Relaxed structures: Si2N2O

Films of Si2N2O were cut with (010) or (110) faces. Each has the bulk's composition, and bare surfaces. The in-plane lattice was held at the bulk's, and all atoms relaxed.

The (110) surface of Si2N2O (Cmc21), 9.4 Å film, relaxed in PBEsol:
20
Lattice="5.2447 0 0 0 4.8651 0 0 0 20.9047" pbc="T T F"
N 4.099 1.853 6.545
Si 3.732 3.358 6.979
O 2.244 3.954 7.077
N 4.908 4.319 7.699
Si 4.674 1.156 7.952
Si 1.119 3.558 8.236
N 0.935 1.871 8.523
O 3.587 1.343 9.198
Si 2.034 1.119 9.645
N 1.635 4.298 9.707
N 1.828 1.866 11.198
Si 1.429 3.551 11.26
O 5.121 3.776 11.706
N 2.528 4.303 12.382
Si 2.344 1.125 12.669
Si 4.034 3.589 12.952
N 3.799 1.887 13.206
O 1.218 1.521 13.827
Si 4.975 0.925 13.926
N 4.608 4.285 14.36
